Relaxed structures from a DFT study of interstitial Cu in Y2O3 (Ia-3)

They can include metastable forms and reference structures, such as a clean host or a free molecule. Learned potentials proposed many of the starting structures, and made any amorphous part.

A periodic cell (CuO48Y32, charge +3, atomic moments summing to 1.9 μB), relaxed in r2SCAN:
81
Lattice="0 0 -10.6087 0 10.6087 0 10.6087 0 0" pbc="T T T"
O 3.843 1.416 -9.571
O 1.516 6.684 -9.585
O 9.146 9.215 -9.59
O 6.869 3.922 -9.522
O 4.296 9.157 -9.264
O 9.613 1.484 -9.25
O 1.101 3.815 -9.248
O 9.293 6.388 -9.178
O 6.224 6.658 -9.189
O 6.734 0.994 -9.15
O 1.418 9.571 -9.148
O 4.082 4.365 -8.983
Y 5.364 2.49 -8.319
Y 0.057 7.999 -8.324
Y 2.997 0.011 -7.977
Y 2.215 5.302 -7.968
Y 7.909 5.266 -8.023
Y 8.367 10.604 -7.975
Cu 5.302 5.366 -7.876
Y 0.056 2.604 -7.622
Y 5.34 8.158 -7.643
O 3.998 6.323 -6.859
O 1.416 1.036 -6.798
O 9.281 4.21 -6.777
O 6.732 9.591 -6.796
O 4.308 1.464 -6.691
O 6.199 3.943 -6.747
O 1.082 6.787 -6.691
O 9.597 9.104 -6.697
O 6.745 6.594 -6.519
O 9.139 1.386 -6.357
O 1.515 3.918 -6.353
O 3.83 9.213 -6.372
Y 0.023 0.008 -5.317
Y 2.686 2.306 -5.307
Y 7.994 2.982 -5.29
Y 0.048 5.28 -5.276
Y 2.635 7.645 -5.292
Y 8.002 8.299 -5.32
Y 5.325 10.607 -5.28
Y 5.357 5.341 -5.074
O 6.817 1.379 -4.283
O 9.107 6.653 -4.312
O 1.51 9.225 -4.283
O 3.845 3.946 -4.246
O 6.379 9.086 -3.954
O 1.072 1.489 -3.94
O 9.571 3.781 -3.94
O 4.244 6.835 -3.928
O 9.235 9.547 -3.855
O 3.95 1.036 -3.819
O 6.723 4.238 -3.789
O 1.385 6.354 -3.811
Y 5.317 2.607 -2.996
Y 0.011 7.967 -3.012
Y 8.358 5.295 -2.657
Y 2.328 10.601 -2.671
Y 7.638 10.597 -2.676
Y 2.977 5.303 -2.648
Y 0.02 2.626 -2.332
Y 5.322 7.984 -2.318
O 9.257 1.025 -1.519
O 1.39 4.24 -1.52
O 6.727 6.354 -1.521
O 3.951 9.563 -1.515
O 6.389 1.496 -1.396
O 4.253 3.761 -1.37
O 9.577 6.813 -1.4
O 1.072 9.1 -1.405
O 1.523 1.372 -1.055
O 3.859 6.653 -1.057
O 6.819 9.223 -1.055
O 9.14 3.928 -1.036
Y 5.377 5.247 -0.188
Y 5.327 0.009 -0.058
Y 0.059 5.315 -0.063
Y 8.015 2.278 -0.025
Y 2.632 2.948 -0.043
Y 8.003 7.629 -0.048
Y 2.685 8.294 -0.028
Y 0.029 10.586 -0.027

A periodic cell (CuO96Y64, charge +2, atomic moments summing to 0.9 μB), relaxed in r2SCAN:
161
Lattice="-10.6087 -10.6087 0 -10.6087 0 -10.6087 0 -10.6087 -10.6087" pbc="T T T"
O -12.104 -11.985 -20.177
O -14.868 -14.414 -19.845
O -17.297 -16.948 -19.729
Y -13.6 -15.906 -18.569
Y -12.921 -10.616 -18.564
Y -15.91 -13.261 -18.226
Y -10.599 -7.98 -18.225
O -17.283 -14.873 -17.402
O -14.538 -11.653 -17.407
O -9.223 -9.574 -17.404
O -16.941 -19.743 -17.296
O -14.864 -17.406 -17.292
O -11.653 -12.108 -17.288
O -19.721 -17.298 -16.957
O -14.417 -14.537 -16.956
O -12.094 -9.241 -16.952
Y -13.258 -18.2 -15.906
Y -15.908 -15.915 -15.917
Y -10.609 -15.907 -15.911
Y -18.544 -13.602 -15.896
Y -13.265 -12.919 -15.914
Y -10.609 -10.618 -15.915
Y -5.338 -10.602 -15.904
Y -7.959 -8.307 -15.917
Y -10.601 -5.316 -15.913
O -14.424 -19.859 -14.913
O -17.399 -17.311 -14.874
O -12.101 -14.536 -14.854
O -9.11 -11.997 -14.866
O -14.424 -9.227 -14.87
O -11.649 -17.399 -14.52
O -16.954 -14.433 -14.535
O -14.877 -12.095 -14.542
O -9.552 -9.121 -14.53
O -11.646 -6.803 -14.541
O -14.53 -16.969 -14.411
O -19.838 -14.88 -14.421
O -9.223 -14.87 -14.417
O -11.985 -11.654 -14.414
O -6.665 -9.609 -14.449
Y -15.91 -18.571 -13.616
Y -10.606 -13.261 -13.611
Y -18.224 -15.929 -13.271
Y -12.912 -15.929 -13.269
Y -13.607 -10.597 -13.28
Y -8.307 -10.618 -13.264
Y -2.998 -10.596 -13.259
Y -12.913 -5.315 -13.246
Y -10.609 -18.56 -12.907
Y -5.304 -13.262 -12.916
Y -15.942 -13.248 -12.941
Y -10.606 -7.957 -12.92
O -11.991 -20.162 -12.114
O -9.246 -16.913 -12.074
O -14.544 -14.861 -12.133
O -6.689 -11.654 -12.108
O -17.29 -11.641 -12.101
O -11.993 -9.57 -12.097
O -9.228 -6.36 -12.102
O -11.642 -14.423 -11.959
O -20.175 -12.089 -11.989
O -9.587 -12.097 -11.981
O -14.874 -9.111 -11.982
O -4.262 -9.124 -12.005
O -6.344 -6.808 -11.996
O -11.643 -3.818 -11.983
O -17.414 -14.539 -11.662
O -6.801 -14.525 -11.658
O -14.42 -11.974 -11.673
O -3.81 -11.987 -11.673
O -12.096 -6.686 -11.654
O -12.097 -17.271 -11.613
O -9.133 -9.245 -11.64
Y -13.294 -13.592 -10.747
Y -7.953 -18.214 -10.606
Y -15.931 -15.925 -10.642
Y -10.575 -15.919 -10.617
Y -5.302 -15.904 -10.61
Y -18.586 -12.92 -10.627
Y -7.948 -12.908 -10.626
Y -15.917 -10.599 -10.608
Y -10.611 -10.589 -10.626
Y -5.302 -10.615 -10.614
Y -0.005 -10.607 -10.608
Y -13.272 -8.279 -10.625
Y -2.654 -8.321 -10.619
Y -7.961 -7.614 -10.612
Y -10.606 -5.304 -10.605
Y -13.256 -2.994 -10.611
O -17.407 -9.225 -9.567
O -6.796 -9.23 -9.576
O -14.426 -6.672 -9.572
O -3.834 -6.707 -9.601
O -9.111 -3.927 -9.562
O -9.137 -14.521 -9.546
O -12.213 -12.009 -9.428
O -14.839 -14.396 -9.255
O -9.579 -17.388 -9.228
O -16.987 -12.106 -9.249
O -6.355 -12.103 -9.239
O -11.644 -9.097 -9.236
O -1.048 -9.115 -9.232
O -9.558 -6.801 -9.226
O -9.227 -11.61 -9.137
O -3.93 -9.572 -9.124
O -14.537 -9.536 -9.094
O -6.68 -6.335 -9.127
O -11.983 -4.261 -9.118
O -9.238 -1.039 -9.122
O -12.111 -14.627 -8.893
Y -5.328 -7.979 -8.318
Y -15.921 -7.933 -8.299
Y -10.61 -2.651 -8.299
Y -10.457 -13.2 -8.239
Cu -13.269 -13.258 -7.981
Y -18.234 -10.597 -7.974
Y -7.599 -10.598 -7.956
Y -3.015 -5.466 -7.969
Y -8.313 -5.315 -7.959
Y -8.286 -15.925 -7.941
Y -12.896 -10.446 -7.94
Y -5.458 -2.713 -7.671
Y -10.582 -7.934 -7.598
O -14.407 -11.898 -7.033
O -9.231 -9.576 -6.788
O -1.373 -6.376 -6.82
O -11.981 -6.34 -6.793
O -6.688 -4.305 -6.777
O -9.535 -14.417 -6.664
O -11.67 -12.114 -6.655
O -6.353 -9.113 -6.69
O -4.266 -6.819 -6.679
O -9.557 -3.81 -6.678
O -3.707 -3.91 -6.479
O -6.801 -11.986 -6.354
O -6.775 -1.392 -6.368
O -12.076 -9.203 -6.312
O -9.115 -6.683 -6.34
Y -10.589 -10.596 -5.272
Y -5.306 -10.608 -5.311
Y -7.95 -8.298 -5.303
Y -2.64 -7.635 -5.289
Y -5.298 -5.324 -5.289
Y -7.964 -3.007 -5.289
Y -13.223 -12.932 -5.184
O -9.105 -11.982 -4.252
O -6.779 -6.669 -4.274
O -1.49 -3.939 -4.245
O -4.267 -1.493 -3.963
O -9.564 -9.103 -3.917
O -6.325 -3.816 -3.934
O -11.977 -11.662 -3.784
O -6.682 -9.554 -3.813
O -3.918 -6.345 -3.817
Y -10.58 -13.272 -2.975
Y -5.305 -7.957 -2.994
Y -7.605 -5.297 -2.651
Y -8.295 -10.593 -2.644
O -3.927 -4.259 -1.502
O -6.36 -6.793 -1.385
O -9.121 -9.211 -1.04

A periodic cell (CuO48Y32, charge +2, atomic moments summing to 1 μB), relaxed in r2SCAN:
81
Lattice="0 0 -10.6087 0 10.6087 0 10.6087 0 0" pbc="T T T"
O 3.804 1.386 -9.598
O 6.787 3.922 -9.595
O 1.454 6.707 -9.646
O 9.089 9.236 -9.608
O 9.558 1.504 -9.256
O 6.324 6.788 -9.255
O 4.25 9.109 -9.252
O 1.034 3.821 -9.23
O 3.915 4.281 -9.163
O 1.36 9.582 -9.154
O 6.665 1.047 -9.144
O 9.212 6.358 -9.146
Y 5.293 2.658 -8.327
Y 10.58 7.983 -8.347
Y 2.281 5.353 -8.139
Y 2.988 0.01 -8.021
Y 7.615 5.293 -8.023
Y 8.278 10.602 -8.004
Y 10.583 2.619 -7.668
Y 5.296 7.958 -7.649
O 9.242 4.239 -6.857
O 6.663 9.543 -6.851
O 1.362 1.05 -6.822
O 4.26 1.477 -6.716
O 6.357 3.822 -6.692
O 3.851 6.248 -6.716
O 1.054 6.819 -6.731
O 9.557 9.12 -6.711
O 9.096 1.371 -6.39
O 6.814 6.691 -6.397
O 3.817 9.246 -6.408
O 1.6 3.99 -6.306
Y 10.462 5.366 -5.37
Y 5.324 0 -5.348
Y 10.553 0.012 -5.323
Y 2.645 2.156 -5.324
Y 7.961 2.959 -5.331
Cu 2.778 5.125 -5.344
Y 5.51 5.345 -5.29
Y 2.602 7.79 -5.348
Y 7.949 8.327 -5.341
O 6.792 1.361 -4.286
O 3.743 3.908 -4.282
O 9.074 6.692 -4.286
O 1.443 9.258 -4.264
O 9.555 3.83 -3.976
O 4.177 6.731 -3.99
O 6.315 9.088 -3.973
O 1.018 1.479 -3.948
O 1.408 6.28 -3.943
O 3.919 1.022 -3.842
O 6.677 4.224 -3.806
O 9.21 9.551 -3.828
Y 5.303 2.612 -2.998
Y 10.578 7.958 -3.02
Y 8.288 5.295 -2.654
Y 7.594 10.594 -2.67
Y 2.282 0.009 -2.646
Y 2.968 5.327 -2.528
Y 10.584 2.655 -2.341
Y 5.282 7.962 -2.34
O 9.205 1.045 -1.53
O 1.346 4.269 -1.495
O 6.66 6.349 -1.54
O 3.907 9.567 -1.523
O 6.324 1.486 -1.411
O 4.237 3.806 -1.418
O 9.55 6.792 -1.413
O 1.017 9.114 -1.419
O 1.466 1.387 -1.067
O 9.091 3.921 -1.071
O 6.758 9.214 -1.086
O 3.805 6.698 -1.039
Y 10.578 0 -0.043
Y 7.935 2.298 -0.032
Y 2.636 2.979 -0.023
Y 5.318 5.295 -0.035
Y 10.555 5.3 -0.028
Y 7.931 7.617 -0.035
Y 2.632 8.333 -0.034
Y 5.295 10.604 -0.023

A periodic cell (CuO48Y32, charge +1), relaxed in r2SCAN:
81
Lattice="0 0 -10.6087 0 10.6087 0 10.6087 0 0" pbc="T T T"
Y 2.66 3.035 -10.602
Y 0.03 5.319 -10.605
Y 5.291 5.316 -10.6
Y 7.965 7.516 -10.603
Y 2.659 8.296 -10.602
Cu 7.94 10.265 -10.576
Y 0.121 0.061 -10.548
O 3.805 1.408 -9.555
O 1.504 6.691 -9.552
O 6.793 3.943 -9.543
O 9.153 9.238 -9.519
O 6.746 0.97 -9.208
O 9.587 1.53 -9.192
O 1.06 3.834 -9.223
O 6.351 6.796 -9.226
O 4.267 9.15 -9.247
O 3.944 4.262 -9.094
O 9.239 6.35 -9.116
O 1.403 9.559 -9.079
Y 5.314 2.665 -8.301
Y 0.023 7.953 -8.274
Y 3.007 0.016 -7.933
Y 2.327 5.32 -7.938
Y 7.614 5.321 -7.931
Y 8.339 0.044 -7.843
Y 0.02 2.69 -7.589
Y 5.319 7.99 -7.621
O 1.391 1.066 -6.787
O 9.239 4.292 -6.78
O 3.94 6.384 -6.801
O 6.696 9.599 -6.778
O 4.275 1.515 -6.685
O 6.351 3.824 -6.687
O 1.055 6.813 -6.672
O 9.583 9.135 -6.664
O 9.142 1.416 -6.3
O 1.509 3.955 -6.332
O 6.803 6.708 -6.348
O 3.82 9.25 -6.348
Y 0.03 0.02 -5.286
Y 5.292 0.019 -5.304
Y 2.66 2.332 -5.297
Y 7.966 3.04 -5.296
Y 0.017 5.327 -5.285
Y 5.305 5.329 -5.312
Y 2.661 7.634 -5.299
Y 7.966 8.308 -5.296
O 6.791 1.414 -4.291
O 3.815 3.955 -4.263
O 9.128 6.706 -4.248
O 1.502 9.249 -4.248
O 1.048 1.514 -3.909
O 9.58 3.826 -3.908
O 4.267 6.814 -3.925
O 6.35 9.135 -3.928
O 3.929 1.067 -3.806
O 6.69 4.294 -3.818
O 1.384 6.381 -3.796
O 9.235 9.599 -3.811
Y 5.303 2.691 -3.005
Y 0.004 7.987 -2.976
Y 2.312 0.014 -2.661
Y 7.597 0.046 -2.745
Y 2.996 5.322 -2.657
Y 8.315 5.319 -2.666
Y 0.007 2.665 -2.294
Y 5.298 7.953 -2.322
O 1.378 4.262 -1.501
O 6.69 6.35 -1.482
O 3.915 9.558 -1.519
O 9.187 0.978 -1.391
O 6.345 1.542 -1.398
O 4.259 3.834 -1.373
O 9.577 6.796 -1.373
O 1.053 9.147 -1.35
O 9.14 3.944 -1.052
O 6.774 9.243 -1.078
O 1.514 1.406 -1.038
O 3.817 6.691 -1.042
Y 5.187 0.063 -0.052
Y 7.962 2.403 0.001

A periodic cell (CuO48Y32, charge +3, net moment 2 μB), relaxed in HSE06:
81
Lattice="0 0 -10.6087 0 10.6087 0 10.6087 0 0" pbc="T T T"
O 3.803 1.382 -9.564
O 6.764 3.942 -9.599
O 1.476 6.671 -9.547
O 8.9 9.149 -9.356
O 9.541 1.478 -9.232
O 1.041 3.804 -9.219
O 6.546 6.995 -9.153
O 4.197 9.102 -9.246
O 6.655 1.088 -9.108
O 3.921 4.281 -9.134
O 1.344 9.593 -9.136
O 9.148 6.546 -8.907
Y 5.259 2.657 -8.308
Y 0.169 7.956 -8.262
Y 2.977 0.021 -7.967
Y 7.636 5.117 -7.961
Cu 7.946 7.948 -7.953
Y 8.256 0.17 -7.945
Y 2.306 5.266 -7.94
Y 0.025 2.631 -7.6
Y 5.114 7.94 -7.645
O 6.744 9.35 -7
O 1.363 1.006 -6.773
O 9.238 4.2 -6.799
O 3.94 6.303 -6.77
O 9.346 8.9 -6.754
O 4.243 1.483 -6.688
O 6.351 3.808 -6.675
O 1.086 6.794 -6.661
O 6.991 6.747 -6.55
O 3.807 9.226 -6.36
O 9.129 1.346 -6.308
O 1.481 3.906 -6.343
Y 0.017 0.012 -5.251
Y 5.243 0.018 -5.281
Y 2.636 2.296 -5.299
Y 7.96 2.98 -5.271
Y 5.274 5.245 -5.275
Y 10.603 5.292 -5.298
Y 2.655 7.595 -5.265
Y 7.938 8.258 -5.122
O 6.765 1.365 -4.286
O 3.825 3.915 -4.269
O 1.481 9.213 -4.25
O 9.101 6.656 -4.206
O 1.022 1.459 -3.92
O 9.557 3.806 -3.911
O 4.28 6.768 -3.928
O 6.302 9.132 -3.948
O 3.914 1.024 -3.833
O 6.68 4.245 -3.81
O 1.38 6.338 -3.811
O 9.225 9.542 -3.815
Y 5.293 2.638 -2.995
Y 0.019 7.934 -2.984
Y 7.593 0.026 -2.662
Y 2.989 5.295 -2.654
Y 8.3 5.261 -2.637
Y 2.295 10.601 -2.644
Y 10.6 2.649 -2.303
Y 5.265 7.962 -2.315
O 9.213 1.042 -1.489
O 1.37 4.264 -1.465
O 6.668 6.354 -1.484
O 3.905 9.558 -1.487
O 6.336 1.482 -1.387
O 4.262 3.828 -1.378
O 9.591 6.764 -1.35
O 1.004 9.128 -1.371
O 6.792 9.24 -1.093
O 1.458 1.372 -1.029
O 9.127 3.922 -1.012
O 3.803 6.683 -1.048
Y 7.954 7.638 -0.175
Y 0.01 0.041 -0.023
Y 7.934 2.307 -0.027
Y 2.648 2.991 0.001
Y 0.04 5.27 -0.017
Y 5.267 5.275 -0.048
Y 2.628 8.302 -0.033
Y 5.29 10.604 0

A periodic cell (CuO48Y32, charge +2, net moment 1 μB), relaxed in HSE06:
81
Lattice="0 0 -10.6087 0 10.6087 0 10.6087 0 0" pbc="T T T"
Y 0.029 5.296 -10.606
O 3.81 1.383 -9.569
O 6.758 3.904 -9.608
O 1.476 6.694 -9.54
O 6.346 6.805 -9.281
O 4.213 9.116 -9.25
O 8.924 9.15 -9.345
O 9.564 1.488 -9.227
O 1.039 3.828 -9.216
O 6.674 1.069 -9.103
O 3.915 4.27 -9.135
O 1.354 9.597 -9.137
O 9.121 6.548 -8.931
Y 5.27 2.649 -8.316
Y 0.142 7.995 -8.231
Y 2.99 0.018 -7.968
Y 7.611 5.141 -7.994
Cu 7.956 7.956 -7.956
Y 8.301 0.161 -7.919
Y 2.313 5.284 -7.944
Y 5.161 7.916 -7.68
Y 0.034 2.653 -7.596
O 6.792 9.363 -6.98
O 1.388 1.032 -6.777
O 9.238 4.233 -6.809
O 3.949 6.314 -6.775
O 4.264 1.474 -6.696
O 6.349 3.814 -6.684
O 1.09 6.795 -6.662
O 6.988 6.76 -6.567
O 9.567 9.106 -6.631
O 3.828 9.217 -6.372
O 9.155 1.397 -6.303
O 1.494 3.919 -6.342
Y 0.025 0.003 -5.268
Y 5.274 0.006 -5.306
Y 2.655 2.3 -5.303
Y 7.972 2.998 -5.286
Y 0.003 5.303 -5.302
Y 5.3 5.271 -5.284
Y 2.664 7.607 -5.273
Y 8.009 8.304 -5.168
O 6.79 1.366 -4.295
O 3.847 3.924 -4.289
O 9.118 6.673 -4.224
O 1.51 9.223 -4.231
O 6.342 9.128 -3.96
O 1.064 1.499 -3.902
O 9.568 3.816 -3.913
O 4.284 6.781 -3.937
O 3.939 1.015 -3.841
O 6.695 4.251 -3.818
O 1.386 6.344 -3.812
O 9.244 9.56 -3.768
Y 5.301 2.641 -3.006
Y 0.025 7.945 -2.976
Y 7.603 0.023 -2.657
Y 2.996 5.291 -2.664
Y 2.306 0.01 -2.64
Y 8.309 5.279 -2.645
Y 0.002 2.661 -2.297
Y 5.278 7.966 -2.328
O 9.217 1.051 -1.486
O 1.364 4.287 -1.462
O 6.667 6.351 -1.536
O 3.917 9.567 -1.492
O 6.344 1.486 -1.389
O 4.239 3.804 -1.4
O 1.019 9.13 -1.366
O 9.571 6.783 -1.344
O 3.793 6.687 -1.072
O 6.795 9.237 -1.08
O 1.457 1.378 -1.014
O 9.122 3.937 -1.008
Y 7.904 7.606 -0.136
Y 0.003 0.031 -0.019
Y 7.942 2.304 -0.017
Y 2.647 3.001 0.001
Y 5.279 5.299 -0.034
Y 2.639 8.303 -0.031
Y 5.301 10.607 -0.001

A periodic cell (CuO48Y32, charge +1), relaxed in HSE06:
81
Lattice="0 0 -10.6087 0 10.6087 0 10.6087 0 0" pbc="T T T"
O 3.814 1.371 -9.578
O 6.782 3.907 -9.577
O 1.47 6.669 -9.58
O 9.079 9.193 -9.585
O 9.624 1.393 -9.188
O 1.011 3.815 -9.233
O 6.315 6.775 -9.237
O 4.259 9.117 -9.236
O 1.374 9.519 -9.156
O 6.67 1.052 -9.14
O 3.899 4.249 -9.13
O 9.192 6.3 -9.144
Y 5.288 2.665 -8.322
Y 10.561 7.841 -8.343
Y 2.296 5.297 -7.963
Y 7.566 5.299 -7.964
Y 3.103 10.602 -7.966
Y 8.209 10.603 -7.966
Cu 0.337 10.575 -7.94
Y 10.564 2.745 -7.593
Y 5.292 7.933 -7.61
O 1.372 1.077 -6.773
O 9.194 4.289 -6.79
O 3.901 6.349 -6.802
O 6.671 9.546 -6.788
O 4.259 1.478 -6.694
O 6.314 3.819 -6.695
O 1.01 6.781 -6.698
O 9.633 9.209 -6.745
O 1.47 3.924 -6.35
O 6.782 6.69 -6.351
O 3.814 9.223 -6.353
O 9.07 1.4 -6.348
Y 2.657 2.318 -5.297
Y 7.916 3.011 -5.304
Y 5.282 5.312 -5.304
Y 10.59 5.306 -5.294
Y 2.622 7.615 -5.316
Y 7.94 8.302 -5.309
Y 5.29 10.6 -5.29
Y 10.545 0.051 -5.187
O 6.774 1.374 -4.262
O 3.798 3.923 -4.268
O 9.099 6.688 -4.274
O 1.456 9.245 -4.268
O 1.048 1.514 -3.914
O 9.542 3.808 -3.93
O 4.229 6.799 -3.936
O 6.345 9.098 -3.94
O 3.916 1.043 -3.818
O 6.657 4.264 -3.818
O 1.361 6.347 -3.822
O 9.198 9.556 -3.807
Y 5.29 2.658 -3.001
Y 10.595 7.932 -3.01
Y 2.981 5.298 -2.661
Y 8.28 5.297 -2.662
Y 2.309 10.602 -2.659
Y 7.567 10.602 -2.659
Y 10.594 2.663 -2.309
Y 5.289 7.938 -2.32
O 9.2 1.038 -1.513
O 1.362 4.248 -1.5
O 6.659 6.333 -1.504
O 3.916 9.553 -1.501
O 6.343 1.496 -1.382
O 4.228 3.798 -1.387
O 9.54 6.786 -1.393
O 1.047 9.083 -1.404
O 1.458 1.352 -1.053
O 3.799 6.672 -1.054
O 6.774 9.22 -1.06
O 9.098 3.908 -1.048
Y 10.546 10.548 -0.123
Y 7.938 2.293 -0.013
Y 2.624 2.98 -0.005
Y 5.282 5.283 -0.018
Y 10.591 5.289 -0.031
Y 7.917 7.587 -0.016
Y 2.658 8.277 -0.025
Y 5.294 10.603 -0.029

A periodic cell (CuO48Y32, charge -1), relaxed in HSE06:
81
Lattice="0 0 -10.6087 0 10.6087 0 10.6087 0 0" pbc="T T T"
Y 7.985 2.306 -10.597
Y 2.691 8.262 -10.59
Y 5.269 10.605 -10.592
O 3.805 1.377 -9.556
O 6.812 3.922 -9.576
O 1.523 6.63 -9.567
O 9.11 9.182 -9.443
O 9.568 1.445 -9.25
O 1.104 3.758 -9.235
O 9.26 6.327 -9.179
O 6.339 6.78 -9.242
O 4.253 9.118 -9.206
O 6.686 1.04 -9.105
O 3.949 4.243 -9.144
O 1.376 9.513 -9.135
Y 5.321 2.649 -8.31
Y 0.022 7.916 -8.321
Y 2.341 5.28 -7.975
Y 7.619 5.345 -8.032
Y 3.006 10.594 -8
Y 8.318 10.594 -7.979
Y 0.01 2.655 -7.659
Y 5.312 7.939 -7.644
O 1.441 1.111 -6.89
O 9.254 4.312 -6.838
O 3.939 6.339 -6.8
O 6.68 9.538 -6.806
O 4.294 1.467 -6.695
O 6.349 3.859 -6.726
O 1.084 6.787 -6.691
O 9.627 9.071 -6.667
O 9.137 1.431 -6.414
O 1.511 3.936 -6.353
O 6.804 6.682 -6.376
O 3.782 9.224 -6.335
Y 0.26 10.538 -5.469
Y 7.97 3.114 -5.366
Y 7.94 8.268 -5.351
Y 2.71 2.329 -5.33
Y 0.037 5.337 -5.307
Y 5.318 5.312 -5.312
Y 2.659 7.573 -5.287
Y 5.31 10.573 -5.291
Cu 8.443 0.412 -4.761
O 6.762 1.453 -4.398
O 3.86 3.911 -4.273
O 9.142 6.771 -4.242
O 1.449 9.185 -4.241
O 1.14 1.466 -4.004
O 9.593 3.85 -3.967
O 4.267 6.77 -3.93
O 6.386 9.065 -3.882
O 3.97 1.03 -3.819
O 6.711 4.27 -3.846
O 1.413 6.302 -3.814
Y 5.36 2.62 -3.015
Y 10.583 7.957 -2.84
Y 3.013 5.265 -2.654
Y 8.355 5.27 -2.651
Y 2.348 10.586 -2.652
Y 0 2.589 -2.375
Y 7.68 10.43 -2.359
Y 5.3 7.929 -2.28
O 9.174 9.098 -1.604
O 9.208 1.167 -1.471
O 1.41 4.18 -1.517
O 6.74 6.329 -1.525
O 3.945 9.563 -1.496
O 6.362 1.441 -1.37
O 4.295 3.772 -1.398
O 9.712 6.538 -1.418
O 1.246 9.042 -1.39
O 1.473 1.316 -1.101
O 9.131 3.88 -1.058
O 3.836 6.64 -1.052
O 6.587 9.132 -0.878
Y 8.114 7.679 -0.17
Y 10.474 10.413 -0.189
Y 2.658 2.944 -0.04
Y 0.029 5.207 -0.001
Y 5.349 5.298 -0.018

A periodic cell (CuO48Y32, charge -2, net moment 1 μB), relaxed in HSE06:
81
Lattice="0 0 -10.6087 0 10.6087 0 10.6087 0 0" pbc="T T T"
Y 7.98 2.31 -10.597
Y 0.026 5.232 -10.603
Y 5.249 10.602 -10.569
O 6.805 3.92 -9.572
O 1.536 6.647 -9.566
O 3.783 1.365 -9.542
O 9.127 9.191 -9.442
O 9.557 1.455 -9.256
O 1.374 9.568 -9.265
O 1.094 3.767 -9.24
O 9.27 6.337 -9.165
O 6.349 6.776 -9.244
O 4.239 9.098 -9.194
O 6.676 1.038 -9.101
O 3.943 4.236 -9.148
Y 5.298 2.632 -8.306
Y 0.098 7.992 -8.276
Y 2.327 5.276 -7.974
Y 7.627 5.345 -8.032
Y 8.315 10.589 -7.977
Y 2.954 10.505 -7.93
Y 0.002 2.657 -7.659
Y 5.322 7.94 -7.633
O 1.453 1.179 -6.907
O 9.238 4.295 -6.828
O 3.927 6.339 -6.818
O 6.698 9.542 -6.807
O 4.303 1.45 -6.68
O 6.336 3.847 -6.719
O 1.04 6.69 -6.707
O 9.547 9.05 -6.677
O 9.13 1.42 -6.42
O 6.798 6.672 -6.374
O 1.51 3.93 -6.345
O 3.924 9.203 -6.289
Y 0.343 10.455 -5.555
Y 7.96 3.097 -5.359
Y 2.601 7.629 -5.367
Y 2.71 2.329 -5.335
Y 0.033 5.319 -5.301
Y 5.299 5.325 -5.312
Y 7.942 8.266 -5.349
Y 5.348 10.582 -5.282
Cu 8.553 0.39 -4.736
O 6.819 1.437 -4.337
O 3.856 3.918 -4.27
O 9.128 6.753 -4.241
O 1.469 9.184 -4.187
O 1.163 1.465 -4.013
O 9.576 3.833 -3.958
O 4.257 6.786 -3.943
O 6.397 9.071 -3.866
O 3.993 1.038 -3.811
O 6.702 4.275 -3.846
O 1.4 6.313 -3.829
Y 5.36 2.627 -3.005
Y 10.566 7.982 -2.858
Y 3.002 5.286 -2.673
Y 2.348 10.593 -2.662
Y 8.351 5.272 -2.646
Y 0.004 2.586 -2.383
Y 7.662 10.437 -2.362
Y 5.297 7.929 -2.286
O 9.156 9.102 -1.6
O 9.194 1.182 -1.486
O 1.407 4.19 -1.521
O 6.737 6.328 -1.522
O 3.945 9.566 -1.496
O 6.343 1.446 -1.352
O 4.29 3.776 -1.397
O 9.71 6.548 -1.421
O 1.238 9.045 -1.416
O 1.466 1.327 -1.113
O 3.836 6.64 -1.062
O 9.129 3.89 -1.048
O 6.578 9.133 -0.863
Y 8.123 7.688 -0.155
Y 10.474 10.414 -0.207
Y 2.652 2.936 -0.034
Y 5.343 5.3 -0.013
Y 2.682 8.275 -0.002

A periodic cell (CuO48Y32, charge -3), relaxed in HSE06:
81
Lattice="0 0 -10.6087 0 10.6087 0 10.6087 0 0" pbc="T T T"
Y 7.978 2.312 -10.595
Y 0.021 5.248 -10.595
Y 5.24 10.605 -10.556
O 3.792 1.383 -9.566
O 6.795 3.916 -9.573
O 1.537 6.658 -9.575
O 9.147 9.197 -9.44
O 9.554 1.462 -9.261
O 1.39 9.617 -9.34
O 1.088 3.769 -9.242
O 9.247 6.305 -9.181
O 6.348 6.773 -9.243
O 4.247 9.095 -9.187
O 6.676 1.04 -9.1
O 3.938 4.238 -9.15
Y 5.281 2.62 -8.307
Y 0.182 8.063 -8.231
Y 2.314 5.28 -7.975
Y 7.628 5.341 -8.032
Y 8.314 10.582 -7.978
Y 2.919 10.428 -7.877
Y 0.002 2.653 -7.657
Y 5.319 7.936 -7.625
O 1.458 1.204 -6.909
O 9.228 4.282 -6.822
O 3.916 6.33 -6.821
O 6.705 9.543 -6.814
O 4.31 1.442 -6.671
O 6.325 3.838 -6.715
O 0.99 6.621 -6.725
O 9.505 9.041 -6.681
O 9.114 1.418 -6.432
O 6.791 6.664 -6.374
O 1.511 3.922 -6.34
O 4.002 9.182 -6.246
Y 0.369 10.42 -5.588
Y 2.543 7.679 -5.451
Y 7.95 3.088 -5.36
Y 7.942 8.263 -5.354
Y 2.712 2.326 -5.338
Y 0.031 5.304 -5.296
Y 5.284 5.335 -5.308
Y 5.37 10.584 -5.279
Cu 8.589 0.374 -4.725
O 6.838 1.438 -4.314
O 3.854 3.918 -4.267
O 9.116 6.742 -4.24
O 1.468 9.19 -4.16
O 1.183 1.48 -4.004
O 9.562 3.82 -3.953
O 4.279 6.779 -3.929
O 6.403 9.074 -3.854
O 4.006 1.038 -3.805
O 6.698 4.276 -3.842
O 1.387 6.32 -3.838
Y 5.359 2.631 -2.999
Y 10.563 7.993 -2.87
Y 2.998 5.306 -2.689
Y 2.35 10.594 -2.666
Y 8.348 5.274 -2.643
Y 0.009 2.589 -2.385
Y 7.66 10.436 -2.358
Y 5.299 7.929 -2.286
O 9.158 9.107 -1.593
O 9.19 1.19 -1.493
O 1.405 4.198 -1.528
O 6.739 6.326 -1.514
O 3.95 9.57 -1.494
O 4.289 3.785 -1.4
O 9.709 6.553 -1.426
O 1.24 9.04 -1.429
O 6.341 1.45 -1.347
O 1.464 1.335 -1.12
O 3.837 6.643 -1.062
O 9.125 3.894 -1.046
O 6.582 9.134 -0.85
Y 10.479 10.414 -0.214
Y 8.137 7.687 -0.137
Y 2.651 2.939 -0.035
Y 5.337 5.304 -0.009
Y 2.683 8.285 -0.004
